Cu2FI (P3m1)

This crystal was derived from Cu2ClI (P3m1; itself made from CuCl by substitution) by replacing Cl by F.

Method
PBEsol: plane-wave DFT (our DFT code), gave the structure
SevenNet-0: machine-learned potential, relaxed for itself
rSCAN: meta-GGA DFT (VASP), at the PBEsol geometry

Computing times, on virtual CPUs of a shared Intel Xeon (Granite Rapids) server
Method | k-points | One run
PBEsol (our DFT code) | 12×12×6 | 58 s on 1 CPU
rSCAN (VASP) | 12×12×6 | not given
SevenNet-0 | n/a | under 1 s on 1 CPU
One run is the wall time to compute the 4-atom cell from scratch, at fixed geometry with those k-points, plus any analysis of its bands, orbitals and charges, which differs between methods.

The cell's proportions changed by 23% as it relaxed. A machine-learned potential finds that this structure, once disturbed, distorts and gains at least 102 meV per atom. The density of states is a broadened average over interpolated bands, and can be 20% or more from the value at the Fermi level itself. The orbitals' densities at the program's own Fermi level add up to more than the PBEsol density of states. Two such values in three are over 10% too low, and some by half. Spin-orbit coupling is left out of the properties listed below, though the crystal holds I. The formation energy's elemental references include the I2 molecule.

Structure
{"space_group": "P3m1 (No. 156)", "abc_angstrom": [4.009, 4.009, 5.313], "angles": [90, 90, 120], "sites": [["F", "1a", 0, 0, 0.9257], ["Cu", "1b", 0.3333, 0.6667, 0.0207], ["Cu", "1a", 0, 0, 0.2952], ["I", "1b", 0.3333, 0.6667, 0.5084]]}

Properties
Property | PBEsol | SevenNet-0 | rSCAN
Band gap (eV) | 0.00 | n/a | 0.17
Formation energy (eV/atom) | −0.441 | −0.521 | n/a
Volume per atom (Å³) | 18.49 | 18.51 | n/a
Density of states at E_F (states/eV per atom) | 0.07 | n/a | n/a
Highest phonon at Γ (cm⁻¹) | 371 | 317 | n/a

It has no band gap in PBEsol, and the states at the Fermi level are mainly Cu d and I p.

Stability
At 0 K, PBEsol finds it unstable, with imaginary vibration at the zone centre (down to 112i cm⁻¹).